Relaxed structures: LiGaO2

Films of LiGaO2 with (11-20) faces were cut to different thicknesses. Each has the bulk's composition, and bare surfaces. Indices refer to the conventional cell of the ordered crystal (R-3m). On the cubic axes of the simpler crystal in which Li and Ga aren't told apart, (11-20) is of the type {110}. The in-plane lattice was held at the bulk's, and all atoms relaxed.

The (11-20) surface of LiGaO2 (R-3m), 4.3 Å film, relaxed in LDA (Quantum ESPRESSO):
12
Lattice="5.0005 0.0019 0 -1.6567 4.6991 0 0 0 15.8843" pbc="T T F"
O 1.082 1.091 6.52
O 2.262 3.61 6.52
Ga 2.5 0.001 6.623
Li -0.828 2.35 6.635
Li 0 0 7.942
O 3.332 1.247 7.942
Ga 1.672 2.351 7.942
O 0.012 3.454 7.942
Li -0.828 2.35 9.249
Ga 2.5 0.001 9.261
O 1.082 1.091 9.364
O 2.262 3.61 9.364

The (11-20) surface of LiGaO2 (R-3m), 5.8 Å film, relaxed in LDA (Quantum ESPRESSO):
16
Lattice="5.0005 0.0019 0 -1.6567 4.6991 0 0 0 17.3264" pbc="T T F"
O 1.038 1.066 6.507
O 2.306 3.635 6.507
Ga 2.5 0.001 6.711
Li -0.828 2.35 6.712
Li 0 0 7.844
Ga 1.672 2.351 7.766
O 3.256 1.232 7.958
O 0.088 3.469 7.958
O 0.916 1.119 9.368
O 2.428 3.582 9.368
Li -0.828 2.35 9.483
Ga 2.5 0.001 9.56
Li 0 0 10.615
Ga 1.672 2.351 10.616
O 3.134 1.285 10.819
O 0.21 3.416 10.819

The (11-20) surface of LiGaO2 (R-3m), 7.2 Å film, relaxed in LDA (Quantum ESPRESSO):
20
Lattice="5.0005 0.0019 0 -1.6567 4.6991 0 0 0 18.7686" pbc="T T F"
O 1.055 1.088 6.524
O 2.289 3.613 6.524
Ga 2.5 0.001 6.66
Li -0.828 2.35 6.694
Li 0 0 7.861
O 3.299 1.203 7.948
Ga 1.672 2.351 7.864
O 0.045 3.498 7.948
Ga 2.5 0.001 9.384
O 1.004 1.194 9.384
Li -0.828 2.35 9.384
O 2.34 3.507 9.384
O 3.299 1.203 10.82
O 0.045 3.498 10.82
Li 0 0 10.908
Ga 1.672 2.351 10.904
Ga 2.5 0.001 12.109
Li -0.828 2.35 12.075
O 1.055 1.088 12.244
O 2.289 3.613 12.244

The (11-20) surface of LiGaO2 (R-3m), 8.7 Å film, relaxed in LDA (Quantum ESPRESSO):
24
Lattice="5.0005 0.0019 0 -1.6567 4.6991 0 0 0 20.2107" pbc="T T F"
O 1.051 1.082 6.518
O 2.292 3.619 6.518
Ga 2.5 0.001 6.679
Li -0.828 2.35 6.712
Ga 1.672 2.351 7.832
Li 0 0 7.853
O 3.285 1.204 7.962
O 0.059 3.497 7.962
Ga 2.5 0.001 9.446
O 0.96 1.192 9.367
Li -0.828 2.35 9.431
O 2.384 3.509 9.367
Li 0 0 10.78
O 3.212 1.159 10.843
Ga 1.672 2.351 10.765
O 0.132 3.542 10.843
O 0.887 1.147 12.249
O 2.457 3.554 12.249
Ga 2.5 0.001 12.379
Li -0.828 2.35 12.358
Li 0 0 13.499
Ga 1.672 2.351 13.531
O 3.121 1.269 13.693
O 0.223 3.432 13.693
